Relaxed structures: RuB

Films of RuB were cut with (100) or (110) faces. Each has the bulk's composition, and bare surfaces. The in-plane lattice was held at the bulk's, and all atoms relaxed.

The (100) surface of RuB (I41md), 8.5 Å film, relaxed in r2SCAN (VASP):
24
Lattice="10.0836 0 0 0 2.8377 0 0 0 20.061" pbc="T T F"
Ru 5.12 1.419 6.527
Ru 7.438 0 6.623
B 0.893 1.419 6.734
B 3.6 0 6.756
Ru 2.548 1.419 7.848
B 5.85 0 7.911
Ru 9.988 0 7.85
B 8.305 1.419 7.902
B 3.355 0 9.315
B 0.788 1.419 9.261
Ru 7.53 0 9.385
Ru 5.036 1.419 9.364
Ru 10.078 0 10.697
Ru 2.488 1.419 10.676
B 8.397 1.419 10.746
B 5.83 0 10.8
B 0.809 1.419 12.15
B 3.263 0 12.159
Ru 7.59 0 12.213
Ru 4.947 1.419 12.211
B 5.935 0 13.327
B 8.641 1.419 13.305
Ru 2.396 1.419 13.438
Ru 0.078 0 13.534

The (100) surface of RuB (I41md), 8.5 Å film, relaxed in PBEsol (GPAW):
24
Lattice="10.0201 0 0 0 2.8244 0 0 0 20.061" pbc="T T F"
Ru 5.095 1.412 6.545
Ru 7.394 0 6.631
B 3.566 0 6.741
B 0.879 1.412 6.714
B 5.812 0 7.929
Ru 9.931 0 7.856
Ru 2.523 1.412 7.854
B 8.262 1.412 7.915
B 3.331 0 9.306
B 0.791 1.412 9.265
Ru 7.485 0 9.386
Ru 5.003 1.412 9.37
Ru 10.013 0 10.691
Ru 2.475 1.412 10.675
B 5.801 0 10.796
B 8.341 1.412 10.755
B 3.252 0 12.146
B 0.802 1.412 12.132
Ru 7.533 0 12.207
Ru 4.921 1.412 12.205
B 5.889 0 13.347
B 8.576 1.412 13.32
Ru 2.384 1.412 13.43
Ru 0.085 0 13.516

The (110) surface of RuB (I41md), 9.0 Å film, relaxed in r2SCAN (VASP):
18
Lattice="4.013 0 0 -2.0065 5.0418 0 0 0 20.9886" pbc="T T F"
Ru 0.053 4.962 6.561
B 0.94 1.574 7.288
B 0.982 3.31 7.317
Ru 2.966 2.492 7.551
Ru -1.966 4.966 8.443
B 2.078 0.685 8.474
Ru 0.968 2.399 9.499
B -1.05 3.248 9.502
B 0 0.689 10.494
Ru 0 4.904 10.494
Ru 3.045 2.399 11.489
B 1.05 3.248 11.486
B 1.935 0.685 12.515
Ru 1.966 4.966 12.546
Ru 1.047 2.492 13.437
B 3.073 1.574 13.7
B -0.982 3.31 13.671
Ru -0.053 4.962 14.427

The (110) surface of RuB (I41md), 9.0 Å film, relaxed in PBEsol (GPAW):
18
Lattice="3.9943 0 0 -1.9971 5.01 0 0 0 20.9886" pbc="T T F"
Ru 0.058 4.94 6.581
B 0.926 1.56 7.279
B 0.971 3.293 7.364
Ru 2.956 2.471 7.556
B 2.063 0.683 8.491
Ru -1.961 4.926 8.451
Ru 0.963 2.383 9.502
B -1.049 3.231 9.508
B 0 0.681 10.494
Ru 0 4.873 10.494
Ru 3.031 2.383 11.487
B 1.049 3.231 11.481
B 1.931 0.683 12.498
Ru 1.961 4.926 12.538
Ru 1.038 2.471 13.432
B -0.971 3.293 13.625
B 3.068 1.56 13.709
Ru -0.058 4.94 14.408
